Crystal record: HfZr2NbS8 (Pmm2)

This crystal was modelled from HfZr2TiO8 (Pmm2; itself made from ZrO2 by substitution) by replacing O by S, then replacing Ti by Nb.

How was it computed?
The geometry is from PBEsol (VASP, 500 eV cutoff) under symmetry constraints.

Computing times, on virtual CPUs of a shared server
Method | k-points | One run
PBEsol (VASP) | 7×5×4 | 3.7 min on 4 CPUs
SCAN (VASP) | 7×5×4 | 5.6 min on 6 CPUs
One run is the wall time to compute the 12-atom cell from scratch, at fixed geometry with those k-points, plus any analysis of its bands, orbitals and charges, which differs between methods.

An atom moved by 1.2 Å as the cell relaxed, so its bonds may not be those that it was built with. The cell's proportions changed by 105% as it relaxed. The density of states is a broadened average over interpolated bands, and can be 20% or more from the value at the Fermi level itself. The formation energy's elemental references include the S8 molecule.

Where are the atoms?
{"space_group": "Pmm2 (No. 25)", "abc_angstrom": [3.531, 6.306, 12.474], "angles": [90, 90, 90], "sites": [["S", "2g", 0, 0.2519, 0.2571], ["S", "2g", 0, 0.2684, 0.7616], ["S", "2h", 0.5, 0.2488, 0.991], ["S", "2h", 0.5, 0.2439, 0.4901], ["Nb", "1d", 0.5, 0.5, 0.8404], ["Zr", "1a", 0, 0, 0.9134], ["Zr", "1d", 0.5, 0.5, 0.3346], ["Hf", "1a", 0, 0, 0.412]]}

What does the calculation predict?
Property | PBEsol
Formation energy (eV/atom) | −1.355
Volume per atom (Å³) | 23.15
Density of states within 0.4 eV of E_F (states/eV per atom) | 0.23

It has no band gap in PBEsol. The machine-learned potential SevenNet-0 has no result, as it relaxes the parent to another structure.